Computed properties of MgIrAl2 (Fm-3m)

MgIrAl2 was derived from LiIrGa2 (Fm-3m) by replacing Ga by Al, then replacing Li by Mg.

We optimised the atoms and lattice with plane-wave PBE in GPAW, keeping the symmetry. For comparison we relaxed it with the machine-learned potential PET-OMat-S and r2SCAN (GPAW).

Computing times, on virtual CPUs of a shared server
Method | k-points | One run
PBE (GPAW) | 11×11×11 | 30 s on 2 CPUs
r2SCAN (GPAW) | 11×11×11 | 83 s on 2 CPUs
PET-OMat-S | n/a | under 1 s on 1 CPU
One run is the wall time to compute the 4-atom cell from scratch, at fixed geometry with those k-points, plus any analysis of its bands, orbitals and charges, which differs between methods.

The density of states is a broadened average over interpolated bands, and can be 20% or more from the value at the Fermi level itself. The Fermi velocity is from interpolated bands, which at times puts it 10 to 20% too low.

The crystal is cubic (Fm-3m). Its primitive cell in POSCAR format:
MgIrAl2
1.0
0 3.1057 3.1057
3.1057 0 3.1057
3.1057 3.1057 0
Mg Al Ir
1 2 1
Direct
0.5 0.5 0.5
0.25 0.25 0.25
0.75 0.75 0.75
0 0 0

Formation energy (eV/atom): PBE gives −0.477, PET-OMat-S gives −0.488
Volume per atom (Å³): PBE gives 14.98, PET-OMat-S gives 15.01, r2SCAN gives 14.69
Bulk modulus (GPa): r2SCAN gives 151
Density of states at E_F (states/eV per atom): PBE gives 0.27, r2SCAN gives 0.25
Shear modulus (GPa): r2SCAN gives 43
Highest phonon at Γ (cm⁻¹): PBE gives 353, PET-OMat-S gives 349
Mean Fermi velocity (10⁵ m/s): PBE gives 8.5, r2SCAN gives 9.2

It has no band gap in PBE.

At 0 K, PBE finds almost no stiffness against one strain.